Orthorhombic PrCoBi from first principles

The starting structure is that of NdPtSn (Pnma), with Nd replaced by Pr, Pt replaced by Co, and Sn replaced by Bi.

Method
VASP relaxed the atoms and the lattice in PBE, with PBE PAW potentials (Co, Pr_3, Bi), a 520 eV cutoff, Gaussian smearing of 0.1 eV and 4×6×4 k-points along the computed cell's own vectors. The spins are collinear and spin–orbit coupling is left out, so no moment has an orbital part. An atom's moment is the part within a sphere round it, so the atoms' moments needn't add up to the cell's. In a test, a search of spin orders like the one below ended with antiparallel spins for three in four known antiferromagnets, and with parallel ones for seven in eight ferromagnets.

Computing times, on virtual CPUs of a shared Intel Xeon server
Method | k-points | Work | Runs | Total CPU time
PBE (VASP) | 4×6×4 | 1 cell of 12 atoms, relaxed | 5 | 8.1 h
A total includes any relaxation, mostly from another method's geometry, and further runs for band edges, spin states, other properties or references, whose cells and meshes can differ.

The 4f electrons of Pr are frozen in the core, as in Pr³⁺, so no computed moment includes theirs. By Hund's rules the free ion has 3.2 μB, from spin and orbit together, and a crystal's field can lower that. The PBE formation energy is against the pure elements, each relaxed by the same method, and has no fitted corrections. In a test on known compounds, such values lay typically 0.05 eV per atom from measured enthalpies, and over 0.18 in one case of ten. It doesn't show whether the crystal is stable against other compounds.

Structure
The crystal is orthorhombic, Pnma (No. 62), with a = 7.566 Å, b = 4.661 Å, c = 7.867 Å. These and the sites are of the conventional cell, and the computed one has 12 atoms.

Element | Site | Position | Spin moment in PBE, without the 4f electrons of Pr (μB)
Co | 4c | 0.3084, 1/4, 0.4180 | 0.42
Pr | 4c | 0.0198, 1/4, 0.6969 | −0.03
Bi | 4c | 0.1859, 1/4, 0.0907 | 0.01

Results
Net spin moment of the 12-atom cell, without the 4f electrons of Pr: PBE gives 1.41 μB
Formation energy: PBE gives −0.337 eV/atom
Volume: PBE gives 23.12 Å³ per atom

In PBE the state given has parallel spins, and no gap or one of under 0.1 eV. Its spins started with sizes of 2.5 μB on Co. The crystal was first relaxed from a start with parallel spins, and two other patterns of signs were then tried at that geometry. The first state is the one given. The nearest other had antiparallel spins that cancel, and lay within 1 meV per atom of Co of it, above or below. So small a difference leaves the true order open. The relaxation kept the symmetry of the atoms and their starting spins. Any distortions of under 0.02 Å were then averaged out.